TaNb2W5 (Cmcm)

TaNb2W5 was modelled from TaNb2W5 (I4/mmm) by rearranging the Nb and Ta atoms into a pattern of space group Cmcm.

We optimised the atoms and lattice with plane-wave r2SCAN in VASP, keeping the symmetry. For comparison we relaxed it with the machine-learned potential PET-MAD-S 1.6.

Computing times, on virtual CPUs of a shared AMD EPYC server
Method | k-points | One run
r2SCAN (VASP) | 5×5×5 | not given
r2SCAN (GPAW) | 5×5×5 | 25 min on 8 CPUs
PET-MAD-S 1.6 | n/a | under 1 s on 1 CPU
One run is the wall time to compute the 16-atom cell from scratch, at fixed geometry with those k-points, plus any analysis of its bands, orbitals and charges, which differs between methods.

The density of states is a broadened average over interpolated bands, and can be 20% or more from the value at the Fermi level itself. The k-mesh alone can make changes of about 3% in the density of states, so its trend here is hardly resolved.

{"space_group": "Cmcm (No. 63)", "abc_angstrom": [6.419, 12.863, 6.425], "angles": [90, 90, 90], "sites": [["Nb", "4c", 0, 0.5002, 0.25], ["Ta", "4c", 0, 0.0002, 0.75], ["Nb", "4c", 0, 0.2496, 0.75], ["W", "4c", 0, 0.2494, 0.25], ["W", "16h", 0.2495, 0.3735, 0]]}

Method | Formation energy (eV/atom) | Volume per atom (Å³) | Bulk modulus (GPa) | Density of states within 0.4 eV of E_F (states/eV per atom)
r2SCAN | −0.075 | 16.58 | n/a | 0.52
PET-MAD-S 1.6 | −0.048 | 16.68 | 188 | n/a

It has no band gap in r2SCAN.

At 0 K, PET-MAD-S 1.6 finds no imaginary vibration in a supercell of 64 atoms.